In4AlAs4Sb (I-4)

In4AlAs4Sb was derived from In4AlP4Sb (I-4; itself made from InP by substitution) by replacing P by As.

The geometry is from PBEsol (Quantum ESPRESSO, 50 Ry cutoff) under symmetry constraints. Single-point runs followed with SCAN (GPAW). Values from the machine-learned potential PET-OMAD-S follow a separate relaxation.

Computing times, on virtual CPUs of a shared server
Method | k-points | One run
PBEsol (Quantum ESPRESSO) | 5×5×5 | 2.8 min on 4 CPUs
SCAN (GPAW) | 5×5×5 | not given
PET-OMAD-S | n/a | under 1 s on 1 CPU
One run is the wall time to compute the 10-atom cell from scratch, at fixed geometry with those k-points, plus any analysis of its bands, orbitals and charges, which differs between methods.

The crystal is tetragonal (I-4). Its primitive cell in extended XYZ format, in Å:
10
Lattice="-4.8054 4.8054 3.0428 4.8054 -4.8054 3.0428 4.8054 4.8054 -3.0428" pbc="T T T"
Al 0 0 0
As 1.805 0.913 1.431
As -0.913 1.805 4.654
As 5.719 3.001 1.611
As 3.001 3.892 -1.611
In 1.009 2.772 3.134
In 2.772 -1.009 2.951
In 2.034 5.815 -0.091
In 3.796 2.034 0.091
Sb 0 4.805 1.521

Al has 4 As at 2.48 Å; In has 3 As at 2.63 to 2.65 and 1 Sb at 2.79 Å.

At 0 K, PET-OMAD-S finds no imaginary vibration in a supercell of 80 atoms.

Property | PBEsol | PET-OMAD-S | SCAN
Band gap (eV) | 0.00 | n/a | 0.30
Formation energy (eV/atom) | −0.206 | −0.206 | n/a
Volume per atom (Å³) | 28.11 | 28.15 | n/a
Bulk modulus (GPa) | n/a | 53 | n/a

It has no band gap in PBEsol. The tight-binding model GFN1-xTB has no result, as it failed a test of convergence.